Relaxed structures: MgSiO3

In MgSiO3, one Mg atom in 8 was replaced by Fe, Co or Te. All runs used one cell of 40 atoms, in which the atoms and the lattice relaxed.

MgSiO3 (Pnma), relaxed in HSE12s:
{"group": "Pnma", "cell": {"a": 4.896, "b": 6.847, "c": 4.74}, "sites": [["Mg", "4c", 0.0568, 0.25, 0.485], ["O", "4c", 0.0335, 0.75, 0.1024], ["O", "8d", 0.2019, 0.5529, 0.6971], ["Si", "4a", 0, 0, 0]]}

Fe substituting for Mg in MgSiO3 (Pnma), 1 in 8, spin-polarized, relaxed in HSE06:
40
Lattice="-4.9307 0 -4.7796 4.9314 0 -4.7804 0 -6.8902 0" pbc="T T T"
O 0.168 -1.723 -9.071
O -1.006 -6.54 -8.122
O -1.006 -3.795 -8.122
Fe 0.294 -5.168 -7.261
Mg -0.281 -1.723 -7.1
O -2.644 -5.168 -6.685
O 2.338 -5.168 -6.671
O 0.996 -3.085 -6.23
O 0.996 -0.36 -6.23
O -1.47 -3.082 -5.723
O 3.462 -3.074 -5.722
O -1.47 -0.363 -5.723
O 3.462 -0.371 -5.722
O -0.184 -5.168 -5.23
Si -0.002 -6.889 -4.777
Si -0.002 -3.446 -4.777
Mg -2.743 -1.723 -4.847
Mg 2.19 -1.723 -4.841
Mg -2.193 -5.168 -4.718
Mg 2.746 -5.168 -4.7
O 0.167 -1.723 -4.297
O -3.451 -6.535 -3.846
O 1.47 -6.53 -3.839
O -3.451 -3.8 -3.846
O 1.47 -3.805 -3.839
O -0.991 -6.538 -3.325
O -0.991 -3.797 -3.325
O -2.301 -1.723 -2.877
O 2.626 -1.723 -2.873
Mg 0.271 -5.168 -2.465
Si -2.457 -3.442 -2.386
Si 2.46 -3.445 -2.387
Si -2.457 -0.003 -2.386
Si 2.46 0 -2.387
Mg -0.277 -1.723 -2.326
O 0.994 -3.079 -1.448
O 0.994 -0.367 -1.448
O -0.167 -5.168 -0.495
Si -0.001 -3.444 -0.006
Si -0.001 -0.001 -0.006

Fe substituting for Mg in MgSiO3 (Pnma), 1 in 8, spin-polarized, relaxed in PBEsol:
40
Lattice="-4.9488 0 -4.798 4.95 0 -4.7992 0 -6.9136 0" pbc="T T T"
O 0.17 -1.728 -9.101
O -1.001 -6.551 -8.144
O -1.001 -3.819 -8.144
Fe 0.308 -5.185 -7.298
Si -2.478 -6.911 -7.19
Si -2.478 -3.46 -7.19
Mg -0.283 -1.728 -7.129
O -2.661 -5.185 -6.705
O 2.339 -5.185 -6.693
O 0.997 -3.091 -6.259
O 0.997 -0.365 -6.259
O -1.479 -3.091 -5.739
O 3.471 -3.084 -5.74
O -1.479 -0.366 -5.739
O 3.471 -0.373 -5.74
O -0.183 -5.185 -5.265
Mg -2.757 -1.728 -4.868
Mg 2.199 -1.728 -4.856
Si -0.001 -6.911 -4.8
Si -0.001 -3.459 -4.8
Mg -2.196 -5.185 -4.737
Mg 2.757 -5.185 -4.717
O 0.171 -1.728 -4.312
O -3.465 -6.55 -3.863
O 1.48 -6.55 -3.858
O -3.465 -3.82 -3.863
O 1.48 -3.82 -3.858
O -0.994 -6.555 -3.336
O -0.994 -3.815 -3.336
O -2.308 -1.728 -2.893
O 2.642 -1.728 -2.887
Mg 0.274 -5.185 -2.477
Si -2.469 -3.455 -2.395
Si -2.469 -0.002 -2.395
Mg -0.279 -1.728 -2.335
O 0.995 -3.086 -1.456
O 0.995 -0.371 -1.456
O -0.174 -5.185 -0.507
Si -0.002 -6.91 -0.004
Si -0.002 -3.461 -0.004

Fe substituting for Mg in MgSiO3 (Pnma), 1 in 8, spin-polarized, relaxed in r2SCAN:
40
Lattice="-4.9409 0 -4.7859 4.9414 0 -4.7864 0 -6.8997 0" pbc="T T T"
O 0.168 -1.725 -9.078
O -1.006 -6.545 -8.129
O -1.006 -3.805 -8.129
Fe 0.299 -5.175 -7.274
Mg -0.286 -1.725 -7.109
O -2.652 -5.175 -6.69
O 2.341 -5.175 -6.675
O 0.995 -3.087 -6.241
O 0.995 -0.362 -6.241
O -1.475 -3.085 -5.727
O 3.467 -3.076 -5.727
O -1.475 -0.365 -5.727
O 3.467 -0.374 -5.727
O -0.184 -5.175 -5.24
Mg -2.754 -1.725 -4.855
Si -0.002 -6.898 -4.784
Si -0.002 -3.451 -4.784
Mg 2.191 -1.725 -4.847
Mg -2.192 -5.175 -4.724
Mg 2.756 -5.175 -4.704
O 0.169 -1.725 -4.299
O -3.458 -6.542 -3.854
O -3.458 -3.808 -3.854
O 1.475 -6.537 -3.846
O 1.475 -3.812 -3.846
O -0.993 -6.545 -3.327
O -0.993 -3.805 -3.327
O -2.305 -1.725 -2.884
O 2.634 -1.725 -2.88
Mg 0.276 -5.175 -2.47
Si 2.466 -3.45 -2.388
Si -2.463 -3.448 -2.389
Si -2.463 -0.002 -2.389
Si 2.466 0 -2.388
Mg -0.283 -1.725 -2.328
O 0.994 -3.08 -1.452
O 0.994 -0.37 -1.452
O -0.17 -5.175 -0.501
Si -0.001 -3.45 -0.007
Si -0.001 0 -0.007

Fe substituting for Mg in MgSiO3 (Pnma), 1 in 8, spin-polarized, relaxed in r2SCAN+rVV10:
40
Lattice="-4.9341 0 -4.777 4.9345 0 -4.7774 0 -6.8872 0" pbc="T T T"
O 0.169 -1.722 -9.06
O -1.003 -6.532 -8.113
O -1.003 -3.799 -8.113
Fe 0.299 -5.165 -7.26
Mg -0.288 -1.722 -7.095
O -2.648 -5.165 -6.675
O 2.337 -5.165 -6.661
O 0.992 -3.081 -6.231
O 0.992 -0.363 -6.231
O -1.474 -3.079 -5.715
O 3.461 -3.07 -5.714
O -1.474 -0.365 -5.715
O 3.461 -0.374 -5.714
O -0.183 -5.165 -5.232
Si -0.002 -6.886 -4.775
Si -0.002 -3.445 -4.775
Mg -2.752 -1.722 -4.846
Mg 2.186 -1.722 -4.839
Mg -2.187 -5.165 -4.714
Mg 2.754 -5.165 -4.695
O 0.169 -1.722 -4.289
O -3.452 -6.529 -3.849
O 1.474 -6.524 -3.841
O -3.452 -3.802 -3.849
O 1.474 -3.807 -3.841
O -0.99 -6.531 -3.319
O -0.99 -3.799 -3.319
O -2.302 -1.722 -2.881
O 2.631 -1.722 -2.877
Mg 0.278 -5.165 -2.466
Si -2.46 -3.442 -2.385
Si 2.462 -3.444 -2.384
Si -2.46 -0.002 -2.385
Si 2.462 0 -2.384
Mg -0.285 -1.722 -2.323
O 0.992 -3.074 -1.451
O 0.992 -0.37 -1.451
O -0.17 -5.165 -0.502
Si -0.001 -3.444 -0.006
Si -0.001 0 -0.006

Fe substituting for Mg in MgSiO3 (Pnma), 1 in 8, spin-polarized, relaxed in HSE12s:
40
Lattice="-4.9041 0 -4.7529 4.9047 0 -4.7535 0 -6.8508 0" pbc="T T T"
O 0.165 -1.713 -9.022
O -1.002 -6.506 -8.079
O -1.002 -3.77 -8.079
Fe 0.289 -5.138 -7.218
Mg -0.28 -1.713 -7.06
O -2.627 -5.138 -6.65
O 2.329 -5.138 -6.636
O 0.991 -3.069 -6.194
O 0.991 -0.356 -6.194
O -1.461 -3.066 -5.692
O 3.444 -3.057 -5.692
O -1.461 -0.36 -5.692
O 3.444 -0.368 -5.692
O -0.183 -5.138 -5.196
Mg -2.728 -1.713 -4.82
Mg 2.178 -1.713 -4.816
Mg -2.182 -5.138 -4.692
Mg 2.732 -5.138 -4.674
Si -0.003 -3.426 -4.749
Si -0.003 0.001 -4.749
O 0.165 -1.713 -4.274
O -3.433 -6.501 -3.824
O 1.461 -6.494 -3.817
O -3.433 -3.776 -3.824
O 1.461 -3.783 -3.817
O -0.986 -6.503 -3.306
O -0.986 -3.773 -3.306
O -2.29 -1.713 -2.859
O 2.609 -1.713 -2.856
Mg 0.27 -5.138 -2.451
Si -2.443 -3.422 -2.373
Si 2.446 -3.424 -2.374
Si -2.443 -0.003 -2.373
Si 2.446 -0.001 -2.374
Mg -0.276 -1.713 -2.312
O 0.989 -3.062 -1.44
O 0.989 -0.363 -1.44
O -0.164 -5.138 -0.489
Si -0.001 -3.423 -0.007
Si -0.001 -0.002 -0.007

Co substituting for Mg in MgSiO3 (Pnma), 1 in 8, spin-polarized, relaxed in HSE06:
40
Lattice="-4.9008 0 -4.7678 4.9329 0 -4.8008 0 -6.8923 0" pbc="T T T"
O 0.185 -1.723 -9.096
O -0.948 -6.534 -8.115
O -0.948 -3.804 -8.115
Si -2.434 -3.441 -7.166
Si -2.434 -0.005 -7.166
Co 0.218 -5.169 -7.139
Mg -0.249 -1.723 -7.12
O -2.589 -5.169 -6.681
O 2.282 -5.169 -6.725
O 1.006 -3.09 -6.239
O 1.006 -0.357 -6.239
O -1.441 -3.075 -5.724
O 3.463 -3.098 -5.735
O -1.441 -0.371 -5.724
O 3.463 -0.348 -5.735
O -0.176 -5.169 -5.209
Mg 2.214 -1.723 -4.866
Si -4.888 -6.888 -4.774
Si -4.888 -3.45 -4.774
Si 0.011 -3.435 -4.769
Mg -2.722 -1.723 -4.836
Si 0.011 -0.011 -4.769
Mg -2.183 -5.169 -4.702
Mg 2.755 -5.169 -4.74
O 0.188 -1.723 -4.291
O -3.398 -6.577 -3.88
O 1.489 -6.528 -3.85
O -3.398 -3.761 -3.88
O 1.489 -3.81 -3.85
O -0.975 -6.541 -3.316
O -0.975 -3.798 -3.316
O -2.286 -1.723 -2.859
O 2.639 -1.723 -2.895
Mg 0.291 -5.169 -2.464
Si -2.462 -3.444 -2.397
Si -2.462 -0.002 -2.397
Mg -0.275 -1.723 -2.319
O 0.995 -3.083 -1.47
O 0.995 -0.363 -1.47
O -0.157 -5.169 -0.495

Co substituting for Mg in MgSiO3 (Pnma), 1 in 8, spin-polarized, relaxed in PBEsol:
40
Lattice="-4.9136 0 -4.7835 4.9536 0 -4.8248 0 -6.9161 0" pbc="T T T"
O 0.191 -1.729 -9.13
O -0.933 -6.545 -8.135
O -0.933 -3.829 -8.135
Co 0.227 -5.187 -7.161
Si -2.434 -3.456 -7.19
Mg -0.246 -1.729 -7.151
Si -2.434 -0.002 -7.19
O 2.275 -5.187 -6.754
O -2.6 -5.187 -6.701
O 1.01 -3.099 -6.272
O 1.01 -0.359 -6.272
O 3.473 -3.113 -5.755
O 3.473 -0.346 -5.755
O -1.444 -3.082 -5.742
O -1.444 -0.376 -5.742
O -0.175 -5.187 -5.237
Mg -2.73 -1.729 -4.854
Mg 2.23 -1.729 -4.884
Si -4.899 -6.908 -4.789
Mg 2.768 -5.187 -4.763
Si -4.899 -3.466 -4.789
Si 0.015 -3.448 -4.792
Si 0.015 -0.01 -4.792
Mg -2.185 -5.187 -4.72
O 0.198 -1.729 -4.308
O -3.397 -6.605 -3.905
O 1.502 -6.549 -3.872
O -3.397 -3.769 -3.905
O 1.502 -3.825 -3.872
O -0.973 -6.559 -3.325
O -0.973 -3.815 -3.325
O -2.289 -1.729 -2.869
O 2.656 -1.729 -2.912
Mg 0.296 -5.187 -2.474
Si -2.474 -3.456 -2.408
Si -2.474 -0.002 -2.408
Mg -0.274 -1.729 -2.331
O 0.996 -3.091 -1.482
O 0.996 -0.367 -1.482
O -0.161 -5.187 -0.503

Co substituting for Mg in MgSiO3 (Pnma), 1 in 8, spin-polarized, relaxed in r2SCAN:
40
Lattice="-4.9088 0 -4.7731 4.9438 0 -4.8091 0 -6.9019 0" pbc="T T T"
O 0.189 -1.725 -9.106
O -0.944 -6.539 -8.123
O -0.944 -3.814 -8.123
Si -2.436 -3.446 -7.174
Si -2.436 -0.005 -7.174
Co 0.222 -5.176 -7.146
Mg -0.252 -1.725 -7.13
O -2.593 -5.176 -6.685
O 2.282 -5.176 -6.733
O 1.008 -3.092 -6.251
O 1.008 -0.359 -6.251
O -1.442 -3.077 -5.73
O 3.469 -3.102 -5.742
O -1.442 -0.374 -5.73
O 3.469 -0.349 -5.742
O -0.175 -5.176 -5.217
Mg 2.217 -1.725 -4.874
Si -4.895 -6.896 -4.78
Si -4.895 -3.456 -4.78
Si 0.012 -3.44 -4.775
Mg -2.73 -1.725 -4.843
Si 0.012 -0.011 -4.775
Mg -2.182 -5.176 -4.706
Mg 2.766 -5.176 -4.747
O 0.192 -1.725 -4.294
O -3.4 -6.587 -3.89
O 1.495 -6.536 -3.858
O -3.4 -3.766 -3.89
O 1.495 -3.817 -3.858
O -0.975 -6.547 -3.318
O -0.975 -3.805 -3.318
O -2.289 -1.725 -2.865
O 2.648 -1.725 -2.903
Mg 0.297 -5.176 -2.469
Si -2.468 -3.449 -2.401
Si -2.468 -0.002 -2.401
Mg -0.28 -1.725 -2.321
O 0.996 -3.085 -1.476
O 0.996 -0.366 -1.476
O -0.158 -5.176 -0.5

Co substituting for Mg in MgSiO3 (Pnma), 1 in 8, spin-polarized, relaxed in r2SCAN+rVV10:
40
Lattice="-4.9022 0 -4.7644 4.9368 0 -4.8 0 -6.8893 0" pbc="T T T"
O 0.189 -1.722 -9.086
O -0.942 -6.526 -8.107
O -0.942 -3.808 -8.107
Si -2.432 -3.44 -7.161
Si -2.432 -0.005 -7.161
Co 0.224 -5.167 -7.133
Mg -0.253 -1.722 -7.116
O -2.59 -5.167 -6.671
O 2.279 -5.167 -6.717
O 1.005 -3.085 -6.241
O 1.005 -0.359 -6.241
O -1.442 -3.071 -5.717
O 3.463 -3.094 -5.73
O -1.442 -0.374 -5.717
O 3.463 -0.35 -5.73
O -0.175 -5.167 -5.208
Mg 2.212 -1.722 -4.865
Si -4.889 -6.884 -4.771
Si -4.889 -3.45 -4.771
Si 0.012 -3.434 -4.766
Mg -2.728 -1.722 -4.836
Si 0.012 -0.011 -4.766
Mg -2.177 -5.167 -4.697
Mg 2.763 -5.167 -4.737
O 0.192 -1.722 -4.283
O -3.394 -6.573 -3.884
O 1.494 -6.522 -3.852
O -3.394 -3.761 -3.884
O 1.494 -3.811 -3.852
O -0.972 -6.534 -3.31
O -0.972 -3.8 -3.31
O -2.286 -1.722 -2.862
O 2.644 -1.722 -2.9
Mg 0.299 -5.167 -2.465
Si -2.465 -3.443 -2.397
Si -2.465 -0.002 -2.397
Mg -0.282 -1.722 -2.316
O 0.993 -3.078 -1.474
O 0.993 -0.367 -1.474
O -0.159 -5.167 -0.502

Co substituting for Mg in MgSiO3 (Pnma), 1 in 8, spin-polarized, relaxed in HSE12s:
40
Lattice="-4.8764 0 -4.7424 4.9053 0 -4.7722 0 -6.8525 0" pbc="T T T"
O 0.182 -1.713 -9.046
O -0.949 -6.5 -8.073
O -0.949 -3.779 -8.073
Co 0.218 -5.139 -7.103
Mg -0.25 -1.713 -7.079
O 2.275 -5.139 -6.686
O -2.575 -5.139 -6.647
O 1 -3.073 -6.202
O 1 -0.353 -6.202
O -1.434 -3.059 -5.694
O 3.444 -3.079 -5.704
O -1.434 -0.367 -5.694
O 3.444 -0.347 -5.704
O -0.175 -5.139 -5.178
Mg -2.708 -1.713 -4.81
Mg 2.199 -1.713 -4.839
Si -4.865 -6.85 -4.749
Mg -2.173 -5.139 -4.677
Mg 2.739 -5.139 -4.711
Si -4.865 -3.429 -4.749
Si 0.009 -3.415 -4.741
Si 0.009 -0.011 -4.741
O 0.184 -1.713 -4.268
O -3.384 -6.537 -3.855
O -3.384 -3.741 -3.855
O 1.478 -6.492 -3.827
O 1.478 -3.787 -3.827
O -0.971 -6.505 -3.299
O -0.971 -3.774 -3.299
O 2.621 -1.713 -2.876
O -2.277 -1.713 -2.843
Mg 0.288 -5.139 -2.45
Si -2.447 -3.424 -2.383
Si 2.453 -3.42 -2.386
Si -2.447 -0.002 -2.383
Si 2.453 -0.006 -2.386
Mg -0.274 -1.713 -2.306
O 0.99 -3.066 -1.46
O 0.99 -0.36 -1.46
O -0.155 -5.139 -0.489

Te substituting for Mg in MgSiO3 (Pnma), 1 in 8, relaxed in HSE06:
40
Lattice="-4.9493 0 -4.8742 4.9926 0 -4.9192 0 -6.9375 0" pbc="T T T"
O 0.175 -1.734 -9.306
O -1.007 -6.606 -8.385
O -1.007 -3.8 -8.385
Te 0.014 -5.203 -7.367
Mg -0.204 -1.734 -7.249
O -2.782 -5.203 -6.924
O 2.638 -5.203 -6.948
O 1.011 -3.222 -6.404
O 1.011 -0.247 -6.404
O -1.446 -3.153 -5.871
O 3.521 -3.116 -5.862
O 3.521 -0.352 -5.862
O -1.446 -0.316 -5.871
Mg -2.294 -5.203 -4.952
Mg 2.773 -5.203 -4.914
Mg -2.692 -1.734 -4.863
Mg 2.317 -1.734 -4.92
O -0.187 -5.203 -4.8
Si 0.017 -3.455 -4.82
Si 0.017 -0.013 -4.82
O 0.227 -1.734 -4.511
O -3.332 -6.733 -4.048
O 1.558 -6.68 -3.969
O -3.332 -3.673 -4.048
O 1.558 -3.726 -3.969
O -0.921 -6.833 -3.316
O -0.921 -3.573 -3.316
O 2.699 -1.734 -2.907
O -2.417 -1.734 -2.815
Mg 0.087 -5.203 -2.559
Si -2.458 -3.462 -2.455
Si 2.415 -3.438 -2.454
Si -2.458 -0.007 -2.455
Si 2.415 -0.031 -2.454
Mg -0.313 -1.734 -2.434
O 1.003 -3.063 -1.51
O 1.003 -0.406 -1.51
O -0.095 -5.203 -0.487
Si 0.056 -3.438 -0.069
Si 0.056 -0.03 -0.069

Te substituting for Mg in MgSiO3 (Pnma), 1 in 8, relaxed in PBEsol:
40
Lattice="-4.9665 0 -4.8936 5.0102 0 -4.939 0 -6.9704 0" pbc="T T T"
O 0.177 -1.743 -9.341
O -1.013 -6.642 -8.419
O -1.013 -3.814 -8.419
Te 0.03 -5.228 -7.385
Mg -0.207 -1.743 -7.284
O -2.793 -5.228 -6.95
O 2.643 -5.228 -6.969
O 1.007 -3.238 -6.436
O 1.007 -0.248 -6.436
O -1.451 -3.164 -5.892
O 3.53 -3.129 -5.885
O 3.53 -0.357 -5.885
O -1.451 -0.322 -5.892
Mg -2.302 -5.228 -4.971
Mg 2.784 -5.228 -4.927
Mg -2.702 -1.743 -4.888
Mg 2.329 -1.743 -4.935
O -0.192 -5.228 -4.817
Si 0.015 -3.471 -4.841
Si 0.015 -0.014 -4.841
O 0.234 -1.743 -4.525
O -3.34 -6.763 -4.066
O -3.34 -3.693 -4.066
O 1.565 -6.709 -3.991
O 1.565 -3.747 -3.991
O -0.922 -6.864 -3.325
O -0.922 -3.591 -3.325
O 2.71 -1.743 -2.92
O -2.429 -1.743 -2.831
Mg 0.091 -5.228 -2.567
Si -2.467 -3.478 -2.466
Si 2.428 -3.456 -2.465
Si -2.467 -0.007 -2.466
Si 2.428 -0.029 -2.465
Mg -0.312 -1.743 -2.441
O 1.006 -3.077 -1.518
O 1.006 -0.408 -1.518
O -0.099 -5.228 -0.491
Si 0.055 -3.457 -0.067
Si 0.055 -0.028 -0.067

Te substituting for Mg in MgSiO3 (Pnma), 1 in 8, relaxed in r2SCAN:
40
Lattice="-4.9628 0 -4.8852 5.0069 0 -4.931 0 -6.951 0" pbc="T T T"
O 0.181 -1.738 -9.326
O -1.011 -6.622 -8.406
O -1.011 -3.805 -8.406
Te 0.016 -5.213 -7.382
Mg -0.212 -1.738 -7.267
O 2.645 -5.213 -6.961
O -2.793 -5.213 -6.938
O 1.017 -3.218 -6.419
O 1.017 -0.257 -6.419
O -1.449 -3.155 -5.882
O 3.533 -3.119 -5.874
O 3.533 -0.356 -5.874
O -1.449 -0.321 -5.882
Mg -2.296 -5.213 -4.963
Mg 2.784 -5.213 -4.926
Mg -2.701 -1.738 -4.875
Mg 2.316 -1.738 -4.937
O -0.186 -5.213 -4.811
Si 0.016 -3.461 -4.827
Si 0.016 -0.014 -4.827
O 0.226 -1.738 -4.512
O -3.338 -6.745 -4.06
O -3.338 -3.681 -4.06
O 1.562 -6.692 -3.979
O 1.562 -3.735 -3.979
O -0.922 -6.842 -3.32
O -0.922 -3.584 -3.32
O 2.705 -1.738 -2.918
O -2.417 -1.738 -2.827
Mg 0.09 -5.213 -2.563
Si -2.464 -3.468 -2.462
Si 2.419 -3.443 -2.461
Si -2.464 -0.008 -2.462
Si 2.419 -0.032 -2.461
Mg -0.317 -1.738 -2.437
O 1.005 -3.067 -1.516
O 1.005 -0.408 -1.516
O -0.097 -5.213 -0.491
Si 0.056 -3.444 -0.071
Si 0.056 -0.031 -0.071

Te substituting for Mg in MgSiO3 (Pnma), 1 in 8, relaxed in r2SCAN+rVV10:
40
Lattice="-4.9555 0 -4.8759 4.9986 0 -4.9205 0 -6.94 0" pbc="T T T"
O 0.18 -1.735 -9.305
O -1.01 -6.612 -8.389
O -1.01 -3.798 -8.389
Te 0.016 -5.205 -7.365
Mg -0.213 -1.735 -7.254
O -2.789 -5.205 -6.922
O 2.636 -5.205 -6.943
O 1.013 -3.21 -6.406
O 1.013 -0.26 -6.406
O -1.448 -3.148 -5.87
O 3.525 -3.113 -5.862
O 3.525 -0.357 -5.862
O -1.448 -0.322 -5.87
Mg -2.289 -5.205 -4.951
Mg 2.778 -5.205 -4.913
Mg -2.698 -1.735 -4.868
Mg 2.31 -1.735 -4.928
O -0.182 -5.205 -4.804
Si 0.016 -3.455 -4.818
Si 0.016 -0.015 -4.818
O 0.224 -1.735 -4.498
O -3.333 -6.733 -4.053
O -3.333 -3.677 -4.053
O 1.561 -6.68 -3.973
O 1.561 -3.73 -3.973
O -0.921 -6.827 -3.313
O -0.921 -3.583 -3.313
O 2.701 -1.735 -2.914
O -2.414 -1.735 -2.825
Mg 0.095 -5.205 -2.559
Si -2.461 -3.463 -2.458
Si 2.417 -3.438 -2.456
Si -2.461 -0.007 -2.458
Si 2.417 -0.032 -2.456
Mg -0.319 -1.735 -2.43
O 1.002 -3.061 -1.515
O 1.002 -0.409 -1.515
O -0.098 -5.205 -0.492
Si 0.056 -3.439 -0.07
Si 0.056 -0.031 -0.07

Te substituting for Mg in MgSiO3 (Pnma), 1 in 8, relaxed in HSE12s:
40
Lattice="-4.923 0 -4.8485 4.9633 0 -4.8904 0 -6.8993 0" pbc="T T T"
O 0.17 -1.725 -9.256
O -1.003 -6.569 -8.337
O -1.003 -3.78 -8.337
Te 0.008 -5.174 -7.329
Mg -0.204 -1.725 -7.207
O -2.767 -5.174 -6.889
O 2.623 -5.174 -6.914
O 1.005 -3.205 -6.365
O 1.005 -0.244 -6.365
O -1.439 -3.138 -5.84
O 3.501 -3.101 -5.828
O -1.439 -0.312 -5.84
O 3.501 -0.349 -5.828
Mg -2.282 -5.174 -4.925
Mg 2.754 -5.174 -4.89
Mg 2.302 -1.725 -4.892
O -0.184 -5.174 -4.773
Si 0.017 -3.436 -4.794
Mg -2.678 -1.725 -4.836
Si 0.017 -0.014 -4.794
O 0.222 -1.725 -4.489
O -3.317 -6.697 -4.024
O -3.317 -3.652 -4.024
O 1.547 -6.645 -3.945
O 1.547 -3.704 -3.945
O -0.917 -6.798 -3.299
O -0.917 -3.551 -3.299
O 2.683 -1.725 -2.888
O -2.406 -1.725 -2.797
Mg 0.083 -5.174 -2.545
Si -2.444 -3.442 -2.442
Si 2.402 -3.419 -2.44
Mg -0.311 -1.725 -2.422
Si -2.444 -0.008 -2.442
Si 2.402 -0.031 -2.44
O 0.997 -3.047 -1.501
O 0.997 -0.403 -1.501
O -0.094 -5.174 -0.482
Si 0.055 -3.418 -0.07
Si 0.055 -0.031 -0.07
